Relaxed structures: TaNb2N3

In TaNb2N3, every Ta atom was replaced by Zr, Mo or Ru. Each began in the structure of TaNb2N3, and the atoms and the lattice relaxed within its symmetry.

ZrNb2N3 (P-3m1), unstable to distortion according to a learned potential, relaxed in r2SCAN (VASP):
{"group": "P-3m1", "cell": {"a": 3.155, "c": 7.753}, "sites": [["N", "1b", 0, 0, 0.5], ["N", "2d", "1/3", "2/3", 0.173], ["Nb", "2d", "1/3", "2/3", 0.6637], ["Zr", "1a", 0, 0, 0]]}

ZrNb2N3 (P-3m1), unstable to distortion according to a learned potential, relaxed in PBE (Quantum ESPRESSO):
{"group": "P-3m1", "cell": {"a": 3.165, "c": 7.774}, "sites": [["N", "1b", 0, 0, 0.5], ["N", "2d", "1/3", "2/3", 0.1739], ["Nb", "2d", "1/3", "2/3", 0.6634], ["Zr", "1a", 0, 0, 0]]}

MoNb2N3 (P-3m1), unstable to distortion according to a learned potential, relaxed in r2SCAN (VASP):
{"group": "P-3m1", "cell": {"a": 3.113, "c": 7.537}, "sites": [["Mo", "1a", 0, 0, 0], ["N", "1b", 0, 0, 0.5], ["N", "2d", "1/3", "2/3", 0.168], ["Nb", "2d", "1/3", "2/3", 0.6614]]}

MoNb2N3 (P-3m1), unstable to distortion according to a learned potential, relaxed in PBE (Quantum ESPRESSO):
{"group": "P-3m1", "cell": {"a": 3.121, "c": 7.55}, "sites": [["Mo", "1a", 0, 0, 0], ["N", "1b", 0, 0, 0.5], ["N", "2d", "1/3", "2/3", 0.1659], ["Nb", "2d", "1/3", "2/3", 0.6633]]}

RuNb2N3 (P-3m1), unstable to distortion according to a learned potential, relaxed in PBE (Quantum ESPRESSO):
{"group": "P-3m1", "cell": {"a": 3.202, "c": 7.058}, "sites": [["N", "1b", 0, 0, 0.5], ["N", "2d", "1/3", "2/3", 0.152], ["Nb", "2d", "1/3", "2/3", 0.6707], ["Ru", "1a", 0, 0, 0]]}

ZrNb2N3 (P-3m1), held on the lattice of TaNb2N3, relaxed in r2SCAN (VASP):
{"group": "P-3m1", "cell": {"a": 3.123, "c": 7.622}, "sites": [["N", "1b", 0, 0, 0.5], ["N", "2d", "1/3", "2/3", 0.1734], ["Nb", "2d", "1/3", "2/3", 0.6634], ["Zr", "1a", 0, 0, 0]]}

ZrNb2N3 (P-3m1), held on the lattice of TaNb2N3, relaxed in PBE (Quantum ESPRESSO):
{"group": "P-3m1", "cell": {"a": 3.131, "c": 7.643}, "sites": [["N", "1b", 0, 0, 0.5], ["N", "2d", "1/3", "2/3", 0.1741], ["Nb", "2d", "1/3", "2/3", 0.6632], ["Zr", "1a", 0, 0, 0]]}
